Relaxed structures: LuPo

In LuPo, one Lu atom in 16 was replaced by Zr or La. All runs used one cell of 32 atoms, in which the atoms and the lattice relaxed.

LuPo (Fm-3m), relaxed in r2SCAN+D3(BJ):
{"group": "Fm-3m", "cell": {"a": 6.17}, "sites": [["Lu", "4b", 0, 0, 0.5], ["Po", "4a", 0, 0, 0]]}

Zr substituting for Lu in LuPo (Fm-3m), 1 in 16, relaxed in r2SCAN:
{"group": "Im-3m", "cell": {"a": 12.405}, "sites": [["Lu", "6b", 0, 0, 0.5], ["Lu", "24h", 0, 0.2468, 0.2468], ["Po", "8c", 0.25, 0.25, 0.25], ["Po", "12d", 0, 0.25, 0.5], ["Po", "12e", 0, 0, 0.2497], ["Zr", "2a", 0, 0, 0]]}

Zr substituting for Lu in LuPo (Fm-3m), 1 in 16, relaxed in PBEsol:
{"group": "Im-3m", "cell": {"a": 12.278}, "sites": [["Lu", "6b", 0, 0, 0.5], ["Lu", "24h", 0, 0.2479, 0.2479], ["Po", "8c", 0.25, 0.25, 0.25], ["Po", "12d", 0, 0.25, 0.5], ["Po", "12e", 0, 0, 0.2487], ["Zr", "2a", 0, 0, 0]]}

Zr substituting for Lu in LuPo (Fm-3m), 1 in 16, relaxed in r2SCAN+D3(BJ):
{"group": "Im-3m", "cell": {"a": 12.322}, "sites": [["Lu", "6b", 0, 0, 0.5], ["Lu", "24h", 0, 0.2472, 0.2472], ["Po", "8c", 0.25, 0.25, 0.25], ["Po", "12d", 0, 0.25, 0.5], ["Po", "12e", 0, 0, 0.2497], ["Zr", "2a", 0, 0, 0]]}

La substituting for Lu in LuPo (Fm-3m), 1 in 16, relaxed in r2SCAN:
{"group": "Im-3m", "cell": {"a": 12.488}, "sites": [["La", "2a", 0, 0, 0], ["Lu", "6b", 0, 0, 0.5], ["Lu", "24h", 0, 0.2454, 0.2454], ["Po", "8c", 0.25, 0.25, 0.25], ["Po", "12d", 0, 0.25, 0.5], ["Po", "12e", 0, 0, 0.2596]]}

La substituting for Lu in LuPo (Fm-3m), 1 in 16, relaxed in PBEsol:
{"group": "Im-3m", "cell": {"a": 12.352}, "sites": [["La", "2a", 0, 0, 0], ["Lu", "6b", 0, 0, 0.5], ["Lu", "24h", 0, 0.2479, 0.2479], ["Po", "8c", 0.25, 0.25, 0.25], ["Po", "12d", 0, 0.25, 0.5], ["Po", "12e", 0, 0, 0.2583]]}

La substituting for Lu in LuPo (Fm-3m), 1 in 16, relaxed in r2SCAN+D3(BJ):
{"group": "Im-3m", "cell": {"a": 12.405}, "sites": [["La", "2a", 0, 0, 0], ["Lu", "6b", 0, 0, 0.5], ["Lu", "24h", 0, 0.2459, 0.2459], ["Po", "8c", 0.25, 0.25, 0.25], ["Po", "12d", 0, 0.25, 0.5], ["Po", "12e", 0, 0, 0.2593]]}
